Crystal record: Cs2Ru2Fe2O7 (P-1)

The starting structure is that of Cs2Sb2Al2O7 (P-3m1), with Al replaced by Fe, and Sb replaced by Ru.

Method
VASP relaxed the atoms and the lattice in PBE+U, with PBE PAW potentials (O, Fe_pv, Ru_pv, Cs_sv), a 520 eV cutoff, Gaussian smearing of 0.05 eV, U = 5.3 eV on Fe d and 4×4×2 k-points along the computed cell's own vectors. r2SCAN was run once at that geometry, with no U, from the same starting spins. The spins are collinear and spin–orbit coupling is left out, so no moment has an orbital part. An atom's moment is the part within a sphere round it, so the atoms' moments needn't add up to the cell's. In a test, such moments on V to Ni lay typically 0.2 to 0.4 μB from measured ordered moments. In a test, a search of spin orders like the one below ended with antiparallel spins for three in four known antiferromagnets, and with parallel ones for seven in eight ferromagnets.

Computing times, on virtual CPUs of a shared server
Method | k-points | Work | Runs | Total CPU time
PBE+U (VASP) | 4×4×2 | 1 cell of 13 atoms, relaxed | 57 | 13 h
r2SCAN (VASP) | 4×4×2 | 1 cell of 13 atoms, fixed geometry | 1 | 2.7 h
A total includes any relaxation, mostly from another method's geometry, and further runs for band edges, spin states, other properties or references, whose cells and meshes can differ.

The atoms moved far, or the cell changed much in shape, as it relaxed. So its bonds may not be those of the starting structure. The relaxed crystal lies within 0.1 Å of the higher symmetry C2/m. In a test of crystals so near a higher symmetry, about one in twenty had stopped over 1 meV per atom short of its minimum. The PBE+U formation energy is against the pure elements, each relaxed by the same method but with no U on Fe. It includes the fitted corrections of Wang et al. (2021) that the Materials Project uses: −0.687 eV for each O and −2.256 eV for each Fe. In a test on known compounds, such values lay typically 0.05 eV per atom from measured enthalpies, and over 0.18 in one case of ten. It doesn't show whether the crystal is stable against other compounds.

Structure
The crystal is triclinic (P-1). Its 13-atom cell in fractional coordinates:
a, b, c = 5.949, 5.95, 10.095 Å; α, β, γ = 80.15°, 100.22°, 115.67°
O 0.3421 0.1417 0.7653
O 0.1644 0.8284 0.302
O 0.8346 0.1681 0.6954
O 0.6569 0.8547 0.2321
O 0.9995 0.9982 0.9987
O 0.137 0.3325 0.2366
O 0.862 0.664 0.7608
Fe 0.9877 0.0044 0.1744
Fe 0.0113 0.992 0.8229
Ru 0.3288 0.6626 0.2455
Ru 0.6702 0.3338 0.7518
Cs 0.3116 0.6905 0.6211
Cs 0.6874 0.3059 0.3762

Spin moments in μB, in the same order of atoms:
PBE+U: 0.01 0.14 −0.14 −0.01 0.00 0.00 0.00 4.04 −4.04 −0.51 0.51 0.00 0.00
r2SCAN: 0.01 0.06 −0.06 −0.01 0.00 −0.01 0.01 3.71 −3.71 −1.03 1.03 0.00 0.00

Results
Property | Method and value
Net spin moment of the 13-atom cell | PBE+U gives 0.00 μB, r2SCAN gives 0.00 μB
Formation energy | PBE+U gives −1.334 eV/atom
Volume | PBE+U gives 24.24 Å³ per atom

In PBE+U the state given has antiparallel spins that cancel, and a gap at the computed k-points. Its spins started with sizes of 5 μB on Fe and 2 μB on Ru. The crystal was first relaxed from a start with parallel spins, and two other patterns of signs were then tried at that geometry. The lower lay 10 meV per atom of Fe or Ru below the first state, so it was relaxed in its turn and was taken further. The first had parallel spins, with a net moment of 12.00 μB for this cell. An order that wasn't tried may lie lower. While the symmetry was kept, the lowest of these states had partly filled d levels and no gap. So it was relaxed again with no symmetry, which lets the d orbitals fill otherwise. That lowered it by 21 meV per atom, and gave the structure and values here. The orders weren't compared again. Any distortions of under 0.02 Å were then averaged out. The crystal started in the space group P-3m1 and ended in P-1. That change may belong to this one state at 0 K, and need not be seen in a sample. r2SCAN reached another spin state than PBE+U did.